Relaxed structures: NiMn

The amount of Pt in NiMn was varied, by putting it in place of one Ni atom in cells of 32, 16 and 8 atoms. In each cell the atoms and the lattice relaxed.

Pt substituting for Ni in NiMn (Pm-3m), 6.25% Pt, spin-polarized, relaxed in PBEsol (VASP):
{"group": "Fm-3m", "cell": {"a": 11.537}, "sites": [["Mn", "32f", 0.1245, 0.1245, 0.1245], ["Mn", "32f", 0.1282, 0.1282, 0.3718], ["Ni", "4a", 0, 0, 0], ["Ni", "8c", 0.25, 0.25, 0.25], ["Ni", "24d", 0, 0.25, 0.25], ["Ni", "24e", 0, 0, 0.2504], ["Pt", "4b", 0, 0, 0.5]]}

Pt substituting for Ni in NiMn (Pm-3m), 12.5% Pt, spin-polarized, relaxed in PBEsol (VASP):
{"group": "Pm-3m", "cell": {"a": 5.802}, "sites": [["Mn", "8g", 0.2552, 0.2552, 0.2552], ["Ni", "1b", 0.5, 0.5, 0.5], ["Ni", "3c", 0, 0.5, 0.5], ["Ni", "3d", 0, 0, 0.5], ["Pt", "1a", 0, 0, 0]]}

Pt substituting for Ni in NiMn (Pm-3m), 25% Pt, spin-polarized, relaxed in PBEsol (VASP):
{"group": "Im-3m", "cell": {"a": 5.865}, "sites": [["Mn", "8c", 0.25, 0.25, 0.25], ["Ni", "6b", 0, 0, 0.5], ["Pt", "2a", 0, 0, 0]]}
